Relaxed structures: SiGe3O8

In SiGe3O8, every Ge atom was replaced by C or Sn. Each began in the structure of SiGe3O8, and the atoms and the lattice relaxed within its symmetry.

SiGe3O8 (P3m1), unstable to distortion according to a learned potential, relaxed in PBE (GPAW):
{"group": "P3m1", "cell": {"a": 5.594, "c": 9.163}, "sites": [["Ge", "1b", "1/3", "2/3", 0.4292], ["Ge", "1c", "2/3", "1/3", 0.5656], ["Ge", "1c", "2/3", "1/3", 0.9464], ["O", "1b", "1/3", "2/3", 0.239], ["O", "1c", "2/3", "1/3", 0.7557], ["O", "3d", 0.0124, 0.5062, 0.0047], ["O", "3d", 0.5004, 0.0008, 0.4961], ["Si", "1b", "1/3", "2/3", 0.0615]]}
